Relaxed structures: WSiC2

In WSiC2, every W atom was replaced by V, Mo or Ta. Each began in the structure of WSiC2, and the atoms and the lattice relaxed within its symmetry.

WSiC2 (Pmn21), relaxed in r2SCAN (our DFT code):
{"group": "Pmn2_1", "cell": {"a": 3.094, "b": 6.655, "c": 4.493}, "sites": [["C", "2a", 0, 0.3852, 0.0007], ["C", "2a", 0, 0.8308, 0.9966], ["Si", "2a", 0, 0.6086, 0.7373], ["W", "2a", 0, 0.1097, 0.7654]]}

WSiC2 (Pmn21), relaxed in SG4 (VASP):
{"group": "Pmn2_1", "cell": {"a": 3.076, "b": 6.626, "c": 4.475}, "sites": [["C", "2a", 0, 0.384, 0.9972], ["C", "2a", 0, 0.8268, 0], ["Si", "2a", 0, 0.608, 0.7344], ["W", "2a", 0, 0.1075, 0.7684]]}

VSiC2 (Pmn21), relaxed in PBEsol (our DFT code):
{"group": "Pmn2_1", "cell": {"a": 3.084, "b": 6.354, "c": 4.41}, "sites": [["C", "2a", 0, 0.3814, 0.0004], ["C", "2a", 0, 0.8577, 0.9992], ["Si", "2a", 0, 0.6191, 0.7413], ["V", "2a", 0, 0.1181, 0.7591]]}

MoSiC2 (Pmn21), relaxed in PBEsol (our DFT code):
{"group": "Pmn2_1", "cell": {"a": 3.07, "b": 6.567, "c": 4.537}, "sites": [["C", "2a", 0, 0.3862, 0.003], ["C", "2a", 0, 0.8395, 0.9905], ["Mo", "2a", 0, 0.1123, 0.7673], ["Si", "2a", 0, 0.6097, 0.7392]]}

TaSiC2 (Pmn21), relaxed in PBEsol (our DFT code):
{"group": "Pmn2_1", "cell": {"a": 3.175, "b": 6.785, "c": 4.466}, "sites": [["C", "2a", 0, 0.3932, 0.0115], ["C", "2a", 0, 0.8449, 0.9775], ["Si", "2a", 0, 0.611, 0.746], ["Ta", "2a", 0, 0.1267, 0.7649]]}

TaSiC2 (Pmn21), relaxed in SG4 (VASP):
{"group": "Pmn2_1", "cell": {"a": 3.17, "b": 6.796, "c": 4.444}, "sites": [["C", "2a", 0, 0.3939, 0.0117], ["C", "2a", 0, 0.8444, 0.9761], ["Si", "2a", 0, 0.6106, 0.7461], ["Ta", "2a", 0, 0.1274, 0.7661]]}

VSiC2 (Pmn21), held on the lattice of WSiC2, spin-polarized, relaxed in r2SCAN (our DFT code):
{"group": "Pmn2_1", "cell": {"a": 3.093, "b": 6.655, "c": 4.494}, "sites": [["C", "2a", 0, 0.3851, 0.0054], ["C", "2a", 0, 0.8599, 0.9877], ["Si", "2a", 0, 0.6172, 0.7484], ["V", "2a", 0, 0.1245, 0.7585]]}

VSiC2 (Pmn21), held on the lattice of WSiC2, spin-polarized, relaxed in PBEsol (our DFT code):
{"group": "Pmn2_1", "cell": {"a": 3.081, "b": 6.627, "c": 4.489}, "sites": [["C", "2a", 0, 0.3822, 0.9999], ["C", "2a", 0, 0.8587, 0.9944], ["Si", "2a", 0, 0.6182, 0.7454], ["V", "2a", 0, 0.1204, 0.7602]]}
